Relaxed structures from a DFT study of As on O's site in LiTaO3 (R3c)

They can include metastable forms and reference structures, such as a clean host or a free molecule. Learned potentials proposed many of the starting structures, and made any amorphous part.

A periodic cell (AsLi16O47Ta16, charge -1), relaxed in r2SCAN:
80
Lattice="5.1374 -8.8982 0 -5.1374 -8.8982 0 -5.1374 -2.9661 -9.201" pbc="T T T"
Li -5.128 -3.01 -9.181
Li -2.549 -16.291 -9.146
Li -2.556 -7.445 -9.11
Ta -5.151 -14.833 -8.481
Ta -7.666 -10.382 -8.505
Ta -2.552 -10.449 -8.513
Ta -5.09 -6.015 -8.467
O -1.53 -11.841 -7.712
O -1.907 -8.767 -7.723
O -4.159 -19.559 -7.579
O -4.427 -4.444 -7.59
O -4.113 -16.18 -7.537
O -6.736 -15.084 -7.474
O -1.623 -15.064 -7.511
O -4.478 -13.306 -7.536
O -6.682 -11.735 -7.54
O -4.163 -10.586 -7.484
O -7.037 -8.876 -7.485
O -4.087 -7.264 -7.493
Li -5.009 -17.879 -7.186
Li -2.562 -13.368 -6.887
Li -5.085 -8.876 -6.817
Li -2.556 -4.575 -6.846
Ta 0.049 -11.983 -6.261
Ta -2.601 -16.32 -6.176
Ta -5.176 -11.885 -6.216
Ta -2.378 -7.604 -6.119
As -1.195 -10.151 -5.4
O -3.539 -17.631 -5.165
O -3.219 -14.794 -5.215
O -0.998 -13.28 -5.249
O -6.163 -13.178 -5.219
O -3.555 -12.193 -5.235
O -5.717 -10.347 -5.189
O -3.71 -8.638 -5.195
O -6.1 -7.59 -5.171
O -3.154 -5.923 -5.219
O -3.497 -3.178 -5.218
O -0.851 -7.327 -5.051
Li -5.071 -5.959 -4.661
Li -5.068 -14.685 -4.506
Li -3.265 -10.504 -4.525
Li 2.538 -10.423 -4.532
Ta -2.534 -13.36 -3.892
Ta -5.207 -8.81 -3.853
Ta -2.587 -4.523 -3.921
Ta 0.068 -8.816 -3.761
O -1.686 -17.971 -2.897
O -1.566 -14.675 -2.892
O -4.205 -13.509 -2.917
O 0.901 -13.549 -2.934
O -1.946 -11.827 -2.9
O -4.134 -10.161 -2.906
O 1.008 -10.218 -2.896
O -4.465 -7.341 -2.897
O 0.744 -7.229 -2.889
O -1.573 -5.737 -2.855
O -1.95 -2.912 -2.944
O -1.531 -8.994 -2.69
Li -0.005 -11.845 -2.355
Li -2.549 -7.384 -2.233
Li 2.584 -7.388 -2.201
Li -0.006 -2.937 -2.242
Ta 0.01 -14.811 -1.583
Ta -2.557 -10.364 -1.588
Ta 2.602 -10.441 -1.58
Ta 0.041 -5.91 -1.579
O -0.899 -1.717 -0.656
O -0.981 -16.155 -0.647
O -0.632 -13.29 -0.623
O -3.555 -11.707 -0.621
O 1.586 -11.718 -0.6
O -0.923 -10.611 -0.582
O -3.21 -8.845 -0.619
O 1.917 -8.846 -0.648
O -0.965 -7.237 -0.602
O -3.481 -6.12 -0.594
O 1.662 -6.147 -0.614
O -0.64 -4.384 -0.614
Li 0.01 -8.919 -0.044

A periodic cell (AsLi16O47Ta16, charge +1), relaxed in r2SCAN:
80
Lattice="5.1374 -8.8982 0 -5.1374 -8.8982 0 -5.1374 -2.9661 -9.201" pbc="T T T"
Li -2.572 -16.297 -9.161
Li -5.17 -11.893 -9.177
Ta -5.125 -14.836 -8.501
Ta -2.549 -10.542 -8.509
Ta -7.677 -10.37 -8.495
Ta -5.112 -6.029 -8.535
O -1.506 -11.905 -7.744
O -4.348 -4.466 -7.669
O -4.065 -16.142 -7.565
O -4.053 -7.302 -7.565
O -4.162 -19.545 -7.541
O -6.763 -15.158 -7.532
O -1.588 -15.036 -7.51
O -4.514 -13.316 -7.534
O -6.682 -11.728 -7.55
O -4.158 -10.621 -7.472
O -7.026 -8.867 -7.488
O -1.699 -9.164 -7.12
Li -4.876 -17.806 -7.017
Li -7.576 -13.42 -6.93
Li -2.583 -13.379 -6.872
Li -5.072 -8.911 -6.849
Ta 0.154 -12.118 -6.329
Ta -2.556 -16.301 -6.183
Ta -5.19 -11.876 -6.196
Ta -2.56 -7.371 -6.101
As -1.298 -10.229 -5.515
O -6.198 -13.214 -5.251
O -3.599 -17.594 -5.235
O -3.185 -14.776 -5.217
O -0.958 -13.21 -5.229
O -3.591 -12.215 -5.211
O -5.743 -10.341 -5.184
O -3.67 -8.644 -5.196
O -6.076 -7.579 -5.177
O -3.26 -5.846 -5.217
O -3.482 -3.149 -5.199
O -0.953 -7.434 -5.09
Li -5.096 -14.735 -4.551
Li 2.507 -10.361 -4.608
Li -0.003 -14.815 -4.496
Li -3.264 -10.552 -4.428
Ta -2.558 -13.351 -3.876
Ta -5.205 -8.811 -3.853
Ta -2.543 -4.459 -3.851
Ta 0.016 -8.788 -3.815
O -1.935 -11.748 -3.001
O 0.975 -10.217 -2.98
O -1.702 -17.952 -2.899
O -1.536 -14.655 -2.909
O -4.17 -13.519 -2.866
O 0.936 -13.538 -2.9
O -4.168 -10.148 -2.89
O -4.483 -7.336 -2.885
O 0.75 -7.25 -2.908
O -1.537 -5.736 -2.874
O -1.908 -2.893 -2.942
O -1.555 -9.003 -2.758
Li -5.113 -11.827 -2.26
Li -0.011 -11.839 -2.312
Li -2.515 -16.26 -2.24
Li -2.552 -7.375 -2.234
Ta 0.019 -14.803 -1.562
Ta 2.577 -10.417 -1.616
Ta -2.559 -10.347 -1.593
Ta 0.075 -5.941 -1.544
O -3.573 -11.714 -0.687
O 1.545 -11.71 -0.654
O -0.94 -1.733 -0.659
O -1.006 -16.119 -0.601
O -0.664 -13.298 -0.619
O -0.943 -10.612 -0.594
O 1.892 -8.862 -0.627
O -3.204 -8.826 -0.63
O -0.956 -7.248 -0.604
O -3.475 -6.115 -0.586
O -0.652 -4.406 -0.625
O 1.689 -6.12 -0.51
Li -5.134 -8.926 -0.054
Li -2.566 -13.26 -0.026

A periodic cell (AsLi16O47Ta16, charge +3), relaxed in r2SCAN:
80
Lattice="5.1374 -8.8982 0 -5.1374 -8.8982 0 -5.1374 -2.9661 -9.201" pbc="T T T"
Li -2.611 -16.3 -9.126
Li -5.192 -11.924 -9.139
Ta -2.709 -10.41 -8.684
Ta -5.109 -14.831 -8.487
Ta -7.638 -10.358 -8.507
Ta -5.147 -6.008 -8.515
O -4.349 -4.467 -7.588
O -4.159 -19.529 -7.535
O -4.062 -16.136 -7.545
O -6.746 -15.153 -7.5
O -1.594 -15.027 -7.466
O -4.515 -13.302 -7.522
O -6.691 -11.723 -7.533
O -4.204 -10.589 -7.507
O -7.022 -8.855 -7.487
O -4.074 -7.286 -7.537
O -1.613 -11.66 -7.385
O -1.779 -9.084 -7.279
Li -4.936 -17.77 -7.067
Li -7.501 -13.44 -6.942
Li -2.607 -13.375 -6.852
Li -5.108 -8.905 -6.81
Ta 0.313 -12.057 -6.298
Ta -2.558 -16.324 -6.177
Ta -5.185 -11.856 -6.181
Ta -2.61 -7.361 -6.123
As -1.661 -10.41 -5.981
O -3.639 -17.655 -5.247
O -3.179 -14.793 -5.204
O -6.175 -13.214 -5.236
O -0.93 -13.045 -5.194
O -3.583 -12.19 -5.187
O -5.746 -10.328 -5.181
O -3.655 -8.638 -5.169
O -6.09 -7.593 -5.16
O -3.225 -5.835 -5.202
O -0.957 -7.708 -5.145
O -3.384 -3.093 -5.136
Li -5.108 -14.768 -4.674
Li -2.55 -19.206 -4.566
Li -0.001 -14.803 -4.481
Li -3.15 -10.556 -4.267
Ta -2.541 -13.36 -3.885
Ta -5.19 -8.827 -3.836
Ta 0.092 -8.772 -3.777
Ta -2.528 -4.447 -3.839
O -1.988 -11.771 -2.958
O 1.009 -10.243 -2.954
O -1.701 -17.981 -2.891
O -1.503 -14.645 -2.929
O -4.181 -13.575 -2.878
O 0.969 -13.543 -2.885
O -1.582 -9.141 -2.93
O -4.488 -7.337 -2.873
O -1.526 -5.804 -2.91
O -1.848 -2.935 -2.867
O -4.191 -10.15 -2.84
O 0.761 -7.351 -2.827
Li -2.455 -16.258 -2.371
Li -0.022 -11.851 -2.318
Li -5.056 -11.826 -2.28
Li -2.575 -7.463 -2.304
Ta 2.598 -10.454 -1.611
Ta -2.551 -10.365 -1.568
Ta -0.027 -5.878 -1.59
Ta 0.03 -14.804 -1.546
O -3.163 -8.801 -0.655
O -1.024 -16.142 -0.603
O -0.656 -13.295 -0.609
O -3.599 -11.696 -0.648
O 1.561 -11.712 -0.63
O -0.935 -10.609 -0.588
O 1.891 -8.882 -0.595
O -0.941 -7.252 -0.607
O -3.475 -6.111 -0.568
O 1.663 -6.049 -0.555
O -0.687 -4.398 -0.601
O -0.952 -1.671 -0.548
Li -5.077 -8.869 -0.154
Li -2.548 -13.214 -0.026

A periodic cell (AsLi16O47Ta16, atomic moments summing to 0.6 μB), relaxed in r2SCAN:
80
Lattice="5.1374 -8.8982 0 -5.1374 -8.8982 0 -5.1374 -2.9661 -9.201" pbc="T T T"
Li -2.568 -16.304 -9.161
Li -2.568 -7.407 -9.129
Ta -5.144 -14.831 -8.499
Ta -7.696 -10.38 -8.498
Ta -2.531 -10.438 -8.457
Ta -5.127 -6.007 -8.528
O -1.516 -11.84 -7.697
O -4.38 -4.453 -7.66
O -4.098 -7.269 -7.554
O -4.181 -19.535 -7.536
O -4.115 -16.165 -7.54
O -6.771 -15.067 -7.52
O -1.622 -15.048 -7.526
O -4.49 -13.313 -7.543
O -6.694 -11.731 -7.542
O -4.172 -10.611 -7.481
O -7.041 -8.871 -7.494
O -1.874 -8.88 -7.495
Li -5.046 -17.827 -7.077
Li -7.633 -13.411 -6.888
Li -2.572 -13.362 -6.874
Li -5.086 -8.894 -6.85
Ta 0.124 -12.094 -6.285
Ta -2.592 -16.319 -6.189
Ta -5.183 -11.9 -6.222
Ta -2.528 -7.411 -6.136
O -0.964 -13.293 -5.255
As -1.193 -10.333 -5.257
O -3.564 -17.621 -5.187
O -3.21 -14.799 -5.214
O -6.17 -13.215 -5.237
O -3.563 -12.221 -5.243
O -5.701 -10.357 -5.184
O -3.676 -8.635 -5.224
O -6.088 -7.593 -5.191
O -3.229 -5.856 -5.237
O -3.451 -3.169 -5.222
O -0.933 -7.48 -5.122
Li -3.361 -10.485 -4.597
Li 2.534 -10.393 -4.566
Li -5.113 -5.943 -4.551
Li -5.105 -14.765 -4.542
Ta -2.559 -13.36 -3.884
Ta -5.21 -8.801 -3.86
Ta -2.549 -4.461 -3.86
Ta 0.058 -8.813 -3.773
O -1.685 -17.961 -2.9
O -1.55 -14.671 -2.906
O -4.186 -13.502 -2.892
O 0.928 -13.535 -2.911
O -1.922 -11.809 -2.941
O 1.013 -10.216 -2.913
O -4.126 -10.144 -2.93
O -4.469 -7.329 -2.907
O 0.743 -7.216 -2.921
O -1.553 -5.753 -2.889
O -1.92 -2.898 -2.94
O -1.515 -8.982 -2.695
Li -5.122 -11.818 -2.267
Li 0.003 -11.838 -2.32
Li -2.548 -7.381 -2.234
Li 2.597 -7.372 -2.191
Ta 0.003 -14.81 -1.572
Ta -2.559 -10.363 -1.603
Ta 2.576 -10.395 -1.567
Ta 0.053 -5.924 -1.561
O -3.568 -11.713 -0.677
O -0.911 -1.7 -0.659
O -0.996 -16.143 -0.632
O -0.652 -13.303 -0.611
O 1.573 -11.716 -0.619
O -0.925 -10.616 -0.605
O -3.209 -8.844 -0.619
O 1.908 -8.843 -0.636
O -0.968 -7.229 -0.597
O -3.485 -6.125 -0.594
O 1.665 -6.133 -0.571
O -0.665 -4.381 -0.648
Li -0.006 -8.905 -0.022
Li 0.001 -0.025 -0.004

A periodic cell (AsLi16O47Ta16, charge +2, atomic moments summing to 0.7 μB), relaxed in r2SCAN:
80
Lattice="5.1374 -8.8982 0 -5.1374 -8.8982 0 -5.1374 -2.9661 -9.201" pbc="T T T"
Li -2.597 -16.296 -9.155
Li -5.184 -11.907 -9.18
Ta -2.598 -10.528 -8.557
Ta -5.126 -14.83 -8.507
Ta -7.659 -10.364 -8.513
Ta -5.13 -6.015 -8.529
O -4.067 -16.14 -7.572
O -1.521 -11.823 -7.648
O -4.066 -7.298 -7.556
O -4.337 -4.471 -7.637
O -4.159 -19.542 -7.542
O -6.758 -15.167 -7.523
O -1.591 -15.034 -7.488
O -4.52 -13.311 -7.54
O -6.686 -11.726 -7.55
O -4.176 -10.607 -7.481
O -7.029 -8.866 -7.488
Li -4.899 -17.793 -7.083
O -1.73 -9.164 -7.148
Li -7.54 -13.431 -6.952
Li -2.59 -13.366 -6.866
Li -5.087 -8.913 -6.834
Ta 0.217 -12.098 -6.338
Ta -2.571 -16.311 -6.191
Ta -5.194 -11.874 -6.202
Ta -2.6 -7.358 -6.115
As -1.432 -10.279 -5.636
O -3.649 -17.629 -5.264
O -6.191 -13.216 -5.252
O -3.193 -14.79 -5.211
O -0.951 -13.133 -5.225
O -3.575 -12.213 -5.233
O -5.729 -10.345 -5.174
O -3.682 -8.634 -5.193
O -6.101 -7.586 -5.169
O -3.249 -5.835 -5.213
O -3.45 -3.121 -5.18
O -0.97 -7.555 -5.101
Li -5.118 -14.757 -4.591
Li 2.539 -10.342 -4.597
Li -0.009 -14.8 -4.498
Li -3.315 -10.567 -4.388
Ta -2.558 -13.357 -3.886
Ta -5.215 -8.801 -3.842
Ta 0.057 -8.759 -3.791
Ta -2.528 -4.452 -3.839
O -1.968 -11.749 -3.002
O 0.986 -10.224 -2.978
O -1.715 -17.955 -2.897
O -1.519 -14.645 -2.926
O -4.172 -13.544 -2.868
O 0.954 -13.534 -2.898
O -4.191 -10.139 -2.866
O -4.482 -7.33 -2.887
O 0.77 -7.301 -2.867
O -1.514 -5.758 -2.894
O -1.88 -2.904 -2.914
O -1.558 -9.05 -2.825
Li -2.481 -16.25 -2.254
Li -5.097 -11.825 -2.258
Li -0.022 -11.842 -2.323
Li -2.55 -7.397 -2.266
Ta 0.025 -14.8 -1.562
Ta -2.566 -10.352 -1.595
Ta 2.576 -10.429 -1.613
Ta 0.054 -5.907 -1.539
O -3.593 -11.71 -0.682
O 1.544 -11.712 -0.653
O -1.017 -16.117 -0.612
O -0.666 -13.295 -0.625
O -0.95 -10.615 -0.599
O 1.886 -8.876 -0.616
O -3.189 -8.816 -0.642
O -0.951 -7.25 -0.615
O -3.476 -6.113 -0.582
O -0.675 -4.404 -0.61
O -0.949 -1.713 -0.614
O 1.681 -6.102 -0.514
Li -5.123 -8.897 -0.067
Li -2.561 -13.252 -0.039

A periodic cell (AsLi16O47Ta16, charge +3), relaxed in r2SCAN:
80
Lattice="5.1374 -8.8982 0 -5.1374 -8.8982 0 -5.1374 -2.9661 -9.201" pbc="T T T"
Li -2.619 -16.369 -9.178
Li -7.656 -16.319 -9.176
Li -5.135 -11.87 -8.79
Ta -5.112 -14.804 -8.503
Ta -7.665 -10.406 -8.527
Ta -2.626 -10.363 -8.518
Ta -5.171 -6.003 -8.501
Li -5.14 -17.781 -7.786
O -4.181 -19.479 -7.562
O -4.136 -16.131 -7.56
O -6.791 -15.044 -7.596
O -1.961 -8.864 -7.587
O -7.039 -8.835 -7.614
O -1.64 -15 -7.485
O -4.518 -13.279 -7.522
O -6.678 -11.698 -7.522
O -1.538 -11.653 -7.537
O -4.228 -10.624 -7.521
O -4.161 -7.283 -7.509
O -4.421 -4.447 -7.496
Li -7.603 -13.385 -6.897
Li -2.59 -13.303 -6.879
Li -5.152 -8.937 -6.879
Ta 0.104 -11.981 -6.361
Ta -2.565 -16.301 -6.227
Ta -2.617 -7.423 -6.229
Ta -5.156 -11.867 -6.122
O -0.872 -7.696 -5.404
O -3.536 -17.712 -5.323
O -3.191 -14.779 -5.238
O -6.144 -13.218 -5.219
O -1.001 -13.053 -5.226
O -3.5 -12.047 -5.2
O -5.802 -10.332 -5.205
O -3.569 -8.743 -5.224
O -6.083 -7.638 -5.227
O -3.183 -5.89 -5.241
O -3.509 -3.135 -5.207
As -0.087 -9.238 -4.893
Li 0.001 -14.812 -4.608
Li 0.027 -6.081 -4.582
Li 2.543 -10.381 -4.477
Li -2.77 -10.375 -4.412
Ta -2.556 -13.325 -3.917
Ta -5.181 -8.878 -3.902
Ta -2.562 -4.459 -3.9
O -1.55 -14.644 -2.961
O -1.648 -18.023 -2.899
O 0.933 -13.571 -2.945
O -4.212 -13.526 -2.904
O -1.95 -11.787 -2.932
O -4.167 -10.231 -2.909
O -4.512 -7.364 -2.941
O 0.748 -7.279 -2.858
O -1.562 -5.769 -2.921
O -1.877 -2.939 -2.899
O 1.055 -10.419 -2.831
O -1.833 -9.054 -2.835
Li -2.479 -16.286 -2.358
Li -5.124 -11.857 -2.404
Li -2.643 -7.337 -2.354
Li -0.04 -11.976 -2.323
Ta -0.008 -8.922 -2.293
Ta -0.008 -14.83 -1.643
Ta 2.654 -10.478 -1.561
Ta -2.695 -10.415 -1.562
Ta 0.024 -5.828 -1.616
O -0.825 -10.41 -0.796
O 1.709 -8.87 -0.79
O -0.914 -7.433 -0.793
O -1.059 -16.125 -0.659
O -0.603 -13.275 -0.651
O -3.584 -11.78 -0.594
O -3.511 -6.186 -0.635
O 1.592 -6.091 -0.562
O -0.718 -4.383 -0.595
O -0.867 -1.645 -0.555
O 1.644 -11.716 -0.537
O -3.256 -8.914 -0.539
Li -0.025 -17.727 -0.093

A periodic cell (AsLi16O47Ta16, charge +2, atomic moments summing to 0.7 μB), relaxed in r2SCAN:
80
Lattice="5.1374 -8.8982 0 -5.1374 -8.8982 0 -5.1374 -2.9661 -9.201" pbc="T T T"
Li -2.601 -16.289 -9.17
Ta -2.59 -10.571 -8.562
Ta -5.124 -14.798 -8.508
Ta -7.668 -10.378 -8.502
Ta -5.147 -6.05 -8.533
Li -4.989 -17.808 -7.886
O -1.532 -11.89 -7.708
O -4.301 -4.492 -7.707
O -4.183 -19.569 -7.578
O -4.087 -16.132 -7.569
O -4.065 -7.299 -7.55
O -6.762 -15.152 -7.517
O -1.596 -15.033 -7.505
O -4.514 -13.294 -7.52
O -6.669 -11.713 -7.548
O -4.165 -10.581 -7.479
O -7.066 -8.862 -7.48
O -1.652 -9.161 -7.119
Li -7.531 -13.412 -6.98
Li -2.596 -13.386 -6.879
Li -5.091 -8.895 -6.846
Ta 0.168 -12.189 -6.381
Ta -2.616 -16.325 -6.183
Ta -5.168 -11.835 -6.191
Ta -2.57 -7.331 -6.089
As -1.08 -10.106 -5.661
O -0.97 -13.198 -5.254
O -3.62 -17.573 -5.168
O -3.198 -14.742 -5.238
O -6.178 -13.172 -5.239
O -3.523 -12.092 -5.232
O -5.772 -10.313 -5.199
O -3.607 -8.689 -5.194
O -6.093 -7.588 -5.195
O -3.287 -5.823 -5.221
O -3.509 -3.134 -5.217
O -0.991 -7.394 -5.036
Li -5.099 -14.692 -4.584
Li 2.48 -10.342 -4.622
Li -0.048 -14.823 -4.536
Li -3.082 -10.467 -4.388
Ta -2.577 -13.321 -3.905
Ta -5.206 -8.821 -3.882
Ta -2.548 -4.447 -3.866
Ta 0.004 -8.708 -3.751
O -1.935 -11.714 -3.026
O 0.952 -10.174 -2.966
O -1.921 -2.871 -2.958
O -1.685 -17.943 -2.886
O -1.552 -14.617 -2.923
O -4.19 -13.498 -2.897
O 0.933 -13.501 -2.897
O -4.178 -10.146 -2.889
O -4.498 -7.319 -2.912
O 0.779 -7.217 -2.876
O -1.555 -5.712 -2.873
O -1.598 -9.001 -2.797
Li -2.492 -16.244 -2.286
Li -5.121 -11.812 -2.293
Li -0.03 -11.8 -2.343
Li -2.577 -7.385 -2.258
Ta 0.009 -14.78 -1.621
Ta -2.594 -10.366 -1.591
Ta 2.584 -10.422 -1.638
Ta 0.072 -5.905 -1.538
O -3.588 -11.732 -0.703
O 1.539 -11.689 -0.655
O -1.012 -16.082 -0.583
O -0.656 -13.32 -0.574
O -0.959 -10.61 -0.599
O 1.86 -8.854 -0.647
O -3.193 -8.821 -0.645
O -0.967 -7.224 -0.615
O -0.686 -4.386 -0.634
O -0.953 -1.716 -0.646
O -3.533 -6.108 -0.547
O 1.672 -6.085 -0.502
Li -5.124 -8.906 -0.115
Li -2.567 -13.255 -0.037
Li -0.064 -8.93 -0.003

A periodic cell (AsLi16O47Ta16, charge +2, atomic moments summing to 0.7 μB), relaxed in r2SCAN:
80
Lattice="5.1374 -8.8982 0 -5.1374 -8.8982 0 -5.1374 -2.9661 -9.201" pbc="T T T"
Li -2.597 -16.318 -9.191
Li -2.547 -7.404 -9.162
Ta -5.097 -6.008 -8.556
Ta -5.127 -14.853 -8.523
Ta -7.715 -10.363 -8.472
Ta -2.533 -10.409 -8.448
O -4.494 -13.301 -7.579
O -4.053 -7.256 -7.572
O -4.351 -4.475 -7.567
O -4.084 -16.157 -7.542
O -6.733 -15.076 -7.497
O -1.575 -15.049 -7.479
O -6.743 -11.753 -7.527
O -1.476 -11.735 -7.536
O -7.019 -8.877 -7.488
O -4.203 -19.476 -7.429
O -4.135 -10.608 -7.402
O -1.872 -8.916 -7.427
Li -5.074 -17.73 -6.959
Li -2.571 -13.315 -6.927
Li -5.11 -8.863 -6.899
Li -2.498 -4.562 -6.855
Ta 0.162 -12.099 -6.313
Ta -2.531 -16.32 -6.225
Ta -5.25 -11.993 -6.246
Ta -2.526 -7.4 -6.161
Li -3.526 -10.339 -5.535
O -0.971 -13.245 -5.27
O -3.589 -12.258 -5.262
O -3.701 -8.579 -5.255
O -3.574 -17.682 -5.229
O -3.236 -14.844 -5.18
O -6.178 -13.28 -5.227
O -5.664 -10.395 -5.195
O -0.901 -7.721 -5.163
O -6.11 -7.626 -5.162
O -3.177 -5.876 -5.205
O -3.455 -3.179 -5.182
As -1.442 -10.578 -4.705
Li -0.048 -5.947 -4.552
Li -2.518 -1.527 -4.564
Li -5.099 -5.973 -4.549
Ta -2.618 -13.444 -3.95
Ta -5.161 -8.876 -3.849
Ta 0.218 -8.795 -3.792
Ta -2.545 -4.467 -3.821
O -1.759 -11.702 -3.196
O -1.654 -17.995 -2.892
O -1.542 -14.641 -2.907
O 0.952 -13.558 -2.883
O -4.087 -10.178 -2.924
O 1.068 -10.227 -2.887
O -4.476 -7.36 -2.894
O -1.5 -5.78 -2.893
O -1.871 -2.923 -2.91
O -4.146 -13.514 -2.835
O -1.475 -9.021 -2.753
O 0.781 -7.267 -2.847
Li -5.066 -11.816 -2.363
Li 0.062 -11.854 -2.272
Li -2.529 -7.385 -2.296
Li -2.477 -16.287 -2.165
Ta 0.007 -14.836 -1.581
Ta -2.556 -10.308 -1.605
Ta 2.612 -10.4 -1.543
Ta 0.03 -5.932 -1.511
O -3.54 -11.716 -0.695
O -1.011 -16.151 -0.625
O -0.642 -13.312 -0.617
O 1.602 -11.732 -0.617
O -0.917 -10.65 -0.642
O -3.213 -8.851 -0.598
O 1.95 -8.872 -0.578
O -0.978 -7.249 -0.567
O -3.492 -6.156 -0.572
O -0.682 -4.405 -0.592
O -0.874 -1.679 -0.597
O 1.652 -6.133 -0.524
Li 0.008 -8.952 -0.059
Li -5.155 -8.887 -0.064

A periodic cell (AsLi16O47Ta16, charge +1), relaxed in r2SCAN:
80
Lattice="5.1374 -8.8982 0 -5.1374 -8.8982 0 -5.1374 -2.9661 -9.201" pbc="T T T"
Li -2.569 -16.292 -9.151
Li -7.713 -16.228 -9.199
Li -5.181 -11.898 -9.194
Ta -5.125 -14.815 -8.483
Ta -2.574 -10.559 -8.511
Ta -7.661 -10.382 -8.487
Ta -5.128 -6.039 -8.517
Li -5.026 -17.828 -7.78
O -1.524 -11.908 -7.727
O -4.353 -4.465 -7.659
O -4.167 -19.566 -7.566
O -4.049 -7.295 -7.551
O -4.086 -16.15 -7.542
O -6.763 -15.135 -7.504
O -1.591 -15.048 -7.502
O -4.502 -13.308 -7.509
O -6.678 -11.738 -7.533
O -4.17 -10.608 -7.457
O -7.032 -8.874 -7.47
O -1.697 -9.136 -7.148
Li -7.589 -13.416 -6.913
Li -2.574 -13.402 -6.858
Li -5.077 -8.888 -6.836
Ta 0.152 -12.114 -6.322
Ta -2.6 -16.337 -6.167
Ta -5.184 -11.865 -6.176
Ta -2.548 -7.364 -6.082
As -1.234 -10.182 -5.573
O -3.183 -14.768 -5.219
O -6.187 -13.205 -5.222
O -0.961 -13.204 -5.223
O -3.58 -12.181 -5.19
O -5.76 -10.337 -5.173
O -3.663 -8.643 -5.189
O -6.078 -7.584 -5.177
O -3.267 -5.838 -5.206
O -3.48 -3.151 -5.198
O -3.541 -17.589 -5.128
O -0.967 -7.415 -5.044
Li -0.02 -14.828 -4.552
Li 2.504 -10.371 -4.587
Li -5.088 -14.731 -4.538
Li -3.181 -10.507 -4.435
Ta -2.564 -13.345 -3.88
Ta -5.209 -8.815 -3.859
Ta 0.029 -8.78 -3.791
Ta -2.548 -4.46 -3.846
O -1.926 -11.757 -2.986
O -1.686 -17.951 -2.869
O -1.545 -14.652 -2.896
O -4.178 -13.516 -2.867
O 0.929 -13.519 -2.878
O -4.158 -10.153 -2.894
O 0.972 -10.218 -2.948
O -4.479 -7.339 -2.875
O 0.743 -7.231 -2.889
O -1.915 -2.889 -2.932
O -1.556 -9.02 -2.752
O -1.559 -5.729 -2.85
Li -5.113 -11.825 -2.251
Li -0.016 -11.817 -2.313
Li -2.528 -16.265 -2.246
Li -2.546 -7.398 -2.231
Ta 0.012 -14.802 -1.59
Ta -2.57 -10.358 -1.592
Ta 2.581 -10.424 -1.608
Ta 0.076 -5.934 -1.541
O -3.579 -11.717 -0.679
O -0.995 -16.099 -0.556
O 1.551 -11.706 -0.627
O -0.942 -10.63 -0.587
O 1.88 -8.857 -0.628
O -3.191 -8.831 -0.627
O -0.964 -7.242 -0.598
O -0.657 -4.402 -0.619
O -0.939 -1.73 -0.647
O -0.653 -13.339 -0.545
O -3.517 -6.114 -0.531
O 1.682 -6.117 -0.503
Li -5.123 -8.933 -0.047

A periodic cell (AsLi16O47Ta16, charge +1), relaxed in r2SCAN:
80
Lattice="5.1374 -8.8982 0 -5.1374 -8.8982 0 -5.1374 -2.9661 -9.201" pbc="T T T"
Li -2.583 -16.291 -9.151
Li -5.184 -11.896 -9.17
Ta -5.135 -14.821 -8.489
Ta -2.578 -10.557 -8.519
Ta -7.668 -10.38 -8.496
Ta -5.13 -6.036 -8.522
O -1.527 -11.906 -7.739
O -4.359 -4.468 -7.669
O -4.17 -19.571 -7.57
O -4.084 -16.14 -7.554
O -4.065 -7.304 -7.557
O -6.773 -15.143 -7.517
O -1.599 -15.043 -7.506
O -4.516 -13.312 -7.514
O -6.685 -11.734 -7.543
O -4.178 -10.615 -7.467
O -7.044 -8.872 -7.476
Li -4.965 -17.827 -7.448
O -1.717 -9.151 -7.14
Li -7.585 -13.415 -6.935
Li -2.583 -13.399 -6.871
Li -5.084 -8.9 -6.839
Ta 0.142 -12.121 -6.33
Ta -2.587 -16.321 -6.168
Ta -5.194 -11.864 -6.179
Ta -2.571 -7.366 -6.093
As -1.262 -10.198 -5.552
O -3.573 -17.59 -5.172
O -3.198 -14.766 -5.22
O -6.202 -13.206 -5.235
O -0.975 -13.207 -5.228
O -3.597 -12.181 -5.19
O -5.775 -10.331 -5.183
O -3.674 -8.648 -5.187
O -6.086 -7.575 -5.174
O -3.279 -5.843 -5.209
O -3.495 -3.152 -5.199
O -0.977 -7.424 -5.07
Li -5.106 -14.733 -4.553
Li 2.488 -10.359 -4.607
Li -0.02 -14.824 -4.508
Li -3.179 -10.533 -4.381
Ta -2.572 -13.35 -3.879
Ta -5.214 -8.818 -3.855
Ta -2.558 -4.46 -3.85
Ta 0.004 -8.787 -3.813
O -1.945 -11.747 -2.998
O 0.959 -10.218 -2.966
O -1.705 -17.952 -2.882
O -1.554 -14.651 -2.899
O -4.185 -13.517 -2.866
O 0.919 -13.53 -2.89
O -4.181 -10.154 -2.886
O -4.496 -7.338 -2.878
O 0.733 -7.244 -2.907
O -1.559 -5.735 -2.866
O -1.924 -2.893 -2.937
O -1.576 -9.018 -2.77
Li -2.532 -16.262 -2.266
Li -0.024 -11.832 -2.309
Li 0.013 -2.928 -2.255
Li -2.563 -7.392 -2.242
Ta 0.006 -14.802 -1.568
Ta -2.574 -10.355 -1.584
Ta 2.568 -10.421 -1.613
Ta 0.063 -5.937 -1.546
O -3.585 -11.72 -0.682
O -0.953 -1.737 -0.652
O -1.015 -16.11 -0.577
O -0.674 -13.314 -0.584
O 1.532 -11.708 -0.644
O -0.952 -10.615 -0.587
O 1.868 -8.864 -0.629
O -3.204 -8.826 -0.635
O -0.969 -7.25 -0.607
O -3.507 -6.111 -0.553
O -0.666 -4.406 -0.623
O 1.672 -6.12 -0.508
Li -2.575 -13.277 -0.018
Li -5.132 -8.925 -0.04
